Relaxed structures: Si5GeN8

In Si5GeN8, every N atom was replaced by P, As or Sb. Each began in the structure of Si5GeN8, and the atoms and the lattice relaxed within its symmetry.

Si5GeSb8 (Cc), relaxed in PBE (VASP):
{"group": "Cc", "cell": {"a": 11.167, "b": 19.396, "c": 7.943, "beta": 90.24}, "sites": [["Ge", "4a", 0.2047, 0.282, 0.6743], ["Sb", "4a", 0.1133, 0.1923, 0.2782], ["Sb", "4a", 0.156, 0.4605, 0.2823], ["Sb", "4a", 0.233, 0.1451, 0.7843], ["Sb", "4a", 0.3281, 0.0003, 0.4199], ["Sb", "4a", 0.3362, 0.3381, 0.4151], ["Sb", "4a", 0.3415, 0.3364, 0.923], ["Sb", "4a", 0.4956, 0.1657, 0.0448], ["Sb", "4a", 0.4993, 0.4998, 0.1237], ["Si", "4a", 0.0538, 0.1236, 0.0011], ["Si", "4a", 0.1578, 0.0888, 0.4976], ["Si", "4a", 0.2848, 0.4641, 0.0029], ["Si", "4a", 0.3258, 0.2453, 0.1742], ["Si", "4a", 0.4703, 0.0405, 0.1748]]}
